Relaxed structures: La2Ni4GeSi3

One point defect at a time was put into La2Ni4GeSi3: Si vacancy (4-fold site); Si vacancy (5-fold site); Ni vacancy (site 1 of 3). The perfect cell has 30 atoms. Its lattice was held, and the atoms relaxed.

La2Ni4GeSi3 (P-4m2), relaxed in r2SCAN:
{"group": "P-4m2", "cell": {"a": 4.107, "c": 9.68}, "sites": [["Ge", "1c", 0.5, 0.5, 0.5], ["La", "2g", 0, 0.5, 0.7507], ["Ni", "1a", 0, 0, 0], ["Ni", "1b", 0.5, 0.5, 0], ["Ni", "2g", 0, 0.5, 0.374], ["Si", "1d", 0, 0, 0.5], ["Si", "2g", 0, 0.5, 0.1202]]}

La2Ni4GeSi3 (P-4m2), relaxed in PBEsol:
{"group": "P-4m2", "cell": {"a": 4.081, "c": 9.569}, "sites": [["Ge", "1c", 0.5, 0.5, 0.5], ["La", "2g", 0, 0.5, 0.7511], ["Ni", "1a", 0, 0, 0], ["Ni", "1b", 0.5, 0.5, 0], ["Ni", "2g", 0, 0.5, 0.3728], ["Si", "1d", 0, 0, 0.5], ["Si", "2g", 0, 0.5, 0.1219]]}

La2Ni4GeSi3 (P-4m2), relaxed in r2SCAN+rVV10:
{"group": "P-4m2", "cell": {"a": 4.095, "c": 9.646}, "sites": [["Ge", "1c", 0.5, 0.5, 0.5], ["La", "2g", 0, 0.5, 0.7508], ["Ni", "1a", 0, 0, 0], ["Ni", "1b", 0.5, 0.5, 0], ["Ni", "2g", 0, 0.5, 0.3737], ["Si", "1d", 0, 0, 0.5], ["Si", "2g", 0, 0.5, 0.1207]]}

A neutral Si vacancy (4-fold site) in La2Ni4GeSi3 (P-4m2), 30-atom cell, relaxed in r2SCAN:
{"group": "C222", "cell": {"a": 5.808, "b": 17.424, "c": 9.68}, "sites": [["Ge", "2c", 0, 0.5, 0.5], ["Ge", "4h", 0, 0.1666, 0.5], ["La", "4k", 0.25, 0.25, 0.7553], ["La", "8l", 0.2455, 0.0818, 0.2574], ["Ni", "2a", 0, 0, 0], ["Ni", "2b", 0, 0.5, 0], ["Ni", "4g", 0, 0.1645, 0], ["Ni", "4g", 0, 0.336, 0], ["Ni", "4k", 0.25, 0.25, 0.3678], ["Ni", "8l", 0.2357, 0.4113, 0.629], ["Si", "4h", 0, 0.3262, 0.5], ["Si", "4k", 0.25, 0.25, 0.1176], ["Si", "8l", 0.2495, 0.4181, 0.8789]]}

A neutral Si vacancy (4-fold site) in La2Ni4GeSi3 (P-4m2), 30-atom cell, relaxed in PBEsol:
{"group": "C222", "cell": {"a": 5.771, "b": 17.313, "c": 9.569}, "sites": [["Ge", "2c", 0, 0.5, 0.5], ["Ge", "4h", 0, 0.1662, 0.5], ["La", "4k", 0.25, 0.25, 0.7546], ["La", "8l", 0.246, 0.0818, 0.2564], ["Ni", "2a", 0, 0, 0], ["Ni", "2b", 0, 0.5, 0], ["Ni", "4g", 0, 0.1648, 0], ["Ni", "4g", 0, 0.3357, 0], ["Ni", "4k", 0.25, 0.25, 0.3677], ["Ni", "8l", 0.2385, 0.4124, 0.6295], ["Si", "4h", 0, 0.3274, 0.5], ["Si", "4k", 0.25, 0.25, 0.1193], ["Si", "8l", 0.2495, 0.4179, 0.8777]]}

A neutral Si vacancy (4-fold site) in La2Ni4GeSi3 (P-4m2), 30-atom cell, relaxed in r2SCAN+rVV10:
{"group": "C222", "cell": {"a": 5.791, "b": 17.374, "c": 9.646}, "sites": [["Ge", "2c", 0, 0.5, 0.5], ["Ge", "4h", 0, 0.1666, 0.5], ["La", "4k", 0.25, 0.25, 0.7551], ["La", "8l", 0.2454, 0.0817, 0.2573], ["Ni", "2a", 0, 0, 0], ["Ni", "2b", 0, 0.5, 0], ["Ni", "4g", 0, 0.1645, 0], ["Ni", "4g", 0, 0.336, 0], ["Ni", "4k", 0.25, 0.25, 0.3678], ["Ni", "8l", 0.2371, 0.4118, 0.6288], ["Si", "4h", 0, 0.3265, 0.5], ["Si", "4k", 0.25, 0.25, 0.1181], ["Si", "8l", 0.2494, 0.418, 0.8784]]}

A neutral Si vacancy (5-fold site) in La2Ni4GeSi3 (P-4m2), 30-atom cell, relaxed in r2SCAN:
29
Lattice="4.1069 4.1069 0 -8.2137 4.1069 0 0 0 9.6803" pbc="T T T"
Ni -2.376 2.107 0.091
Ni -0.054 4.431 0.09
Ni -5.837 6.107 0.091
Ni -4.053 7.89 0.09
Si 2.053 4.107 1.059
Si -6.15 4.097 1.162
Si -2.064 4.117 1.162
La 0 2.053 2.293
La -4.135 2.08 2.441
La -4.079 6.134 2.441
Ni 2.053 4.107 3.539
Ni -6.175 4.118 3.671
Ni -2.039 4.095 3.671
Ge -2.113 1.995 4.825
Ge 2.113 2.112 4.825
Si 4.049 4.054 4.825
Si 0.058 4.159 4.825
Si -4.107 4.107 4.894
Ge -2.053 6.16 4.892
Ni 0 2.053 5.776
Ni -4.114 2.061 6.08
Ni -4.1 6.152 6.08
La -1.953 4.008 7.311
La -6.26 4.205 7.311
La 2.053 4.107 7.412
Si -4.219 2.167 8.414
Si -3.995 6.047 8.414
Ni -4.107 4.107 9.67
Ni -2.053 6.16 9.669

A neutral Si vacancy (5-fold site) in La2Ni4GeSi3 (P-4m2), 30-atom cell, relaxed in PBEsol:
29
Lattice="4.0806 4.0806 0 -8.1612 4.0806 0 0 0 9.569" pbc="T T T"
Ni -4.081 4.081 0.001
Ni -2.04 6.121 0
Ni -2.311 2.086 0.073
Ni -0.046 4.353 0.072
Ni -5.85 6.076 0.073
Ni -4.035 7.889 0.072
Si 2.04 4.081 1.072
Si -6.106 4.066 1.172
Si -2.055 4.095 1.172
La 0 2.04 2.272
La -4.101 2.059 2.404
La -4.06 6.102 2.404
Ni 2.04 4.081 3.487
Ni -6.134 4.091 3.604
Ni -2.027 4.07 3.604
Ge -2.083 1.99 4.766
Ge 2.083 2.09 4.766
Si 4.032 4.044 4.767
Si -4.081 4.081 4.83
Si 0.048 4.117 4.767
Ge -2.04 6.121 4.829
Ni 0 2.04 5.775
Ni -4.083 2.045 6.011
Ni -4.078 6.116 6.011
La -1.944 3.986 7.229
La -6.217 4.175 7.229
La 2.04 4.081 7.319
Si -4.187 2.148 8.322
Si -3.974 6.013 8.322

A neutral Si vacancy (5-fold site) in La2Ni4GeSi3 (P-4m2), 30-atom cell, relaxed in r2SCAN+rVV10:
29
Lattice="4.095 4.095 0 -8.19 4.095 0 0 0 9.6456" pbc="T T T"
Ni -2.356 2.099 0.084
Ni -0.052 4.405 0.083
Ni -5.834 6.091 0.084
Ni -4.043 7.88 0.083
Si 2.048 4.095 1.061
Si -6.131 4.084 1.163
Si -2.059 4.106 1.163
La 0 2.048 2.287
La -4.122 2.073 2.431
La -4.068 6.117 2.431
Ni 2.048 4.095 3.521
Ni -6.157 4.107 3.653
Ni -2.033 4.083 3.653
Ge -2.103 1.989 4.807
Ge 2.103 2.106 4.807
Si 4.038 4.046 4.807
Si 0.057 4.144 4.807
Si -4.095 4.095 4.876
Ge -2.048 6.143 4.875
Ni 0 2.048 5.773
Ni -4.101 2.055 6.059
Ni -4.089 6.135 6.059
La -1.943 3.992 7.287
La -6.247 4.198 7.287
La 2.048 4.095 7.385
Si -4.206 2.16 8.384
Si -3.984 6.03 8.384
Ni -4.095 4.095 9.639
Ni -2.048 6.143 9.638

A neutral Ni vacancy (site 1 of 3) in La2Ni4GeSi3 (P-4m2), 30-atom cell, relaxed in r2SCAN:
{"group": "C222", "cell": {"a": 5.808, "b": 17.424, "c": 9.68}, "sites": [["Ge", "2c", 0, 0.5, 0.5], ["Ge", "4h", 0, 0.1624, 0.5], ["La", "4k", 0.25, 0.25, 0.7432], ["La", "8l", 0.2467, 0.0819, 0.2404], ["Ni", "2b", 0, 0.5, 0], ["Ni", "4g", 0, 0.1707, 0], ["Ni", "4g", 0, 0.3264, 0], ["Ni", "4k", 0.25, 0.25, 0.3814], ["Ni", "8l", 0.2497, 0.0814, 0.6327], ["Si", "2d", 0, 0, 0.5], ["Si", "4h", 0, 0.3378, 0.5], ["Si", "4k", 0.25, 0.25, 0.1279], ["Si", "8l", 0.2392, 0.4112, 0.886]]}

A neutral Ni vacancy (site 1 of 3) in La2Ni4GeSi3 (P-4m2), 30-atom cell, relaxed in PBEsol:
{"group": "C222", "cell": {"a": 5.771, "b": 17.313, "c": 9.569}, "sites": [["Ge", "2c", 0, 0.5, 0.5], ["Ge", "4h", 0, 0.1627, 0.5], ["La", "4k", 0.25, 0.25, 0.7439], ["La", "8l", 0.248, 0.082, 0.2406], ["Ni", "2b", 0, 0.5, 0], ["Ni", "4g", 0, 0.1712, 0], ["Ni", "4g", 0, 0.3268, 0], ["Ni", "4k", 0.25, 0.25, 0.3801], ["Ni", "8l", 0.2493, 0.0813, 0.6343], ["Si", "2d", 0, 0, 0.5], ["Si", "4h", 0, 0.3374, 0.5], ["Si", "4k", 0.25, 0.25, 0.13], ["Si", "8l", 0.2422, 0.4116, 0.8855]]}

A neutral Ni vacancy (site 1 of 3) in La2Ni4GeSi3 (P-4m2), 30-atom cell, relaxed in r2SCAN+rVV10:
{"group": "C222", "cell": {"a": 5.791, "b": 17.374, "c": 9.646}, "sites": [["Ge", "2c", 0, 0.5, 0.5], ["Ge", "4h", 0, 0.1625, 0.5], ["La", "4k", 0.25, 0.25, 0.7434], ["La", "8l", 0.247, 0.0819, 0.2406], ["Ni", "2b", 0, 0.5, 0], ["Ni", "4g", 0, 0.1709, 0], ["Ni", "4g", 0, 0.3266, 0], ["Ni", "4k", 0.25, 0.25, 0.3812], ["Ni", "8l", 0.2496, 0.0813, 0.633], ["Si", "2d", 0, 0, 0.5], ["Si", "4h", 0, 0.3378, 0.5], ["Si", "4k", 0.25, 0.25, 0.1284], ["Si", "8l", 0.2404, 0.4114, 0.8859]]}
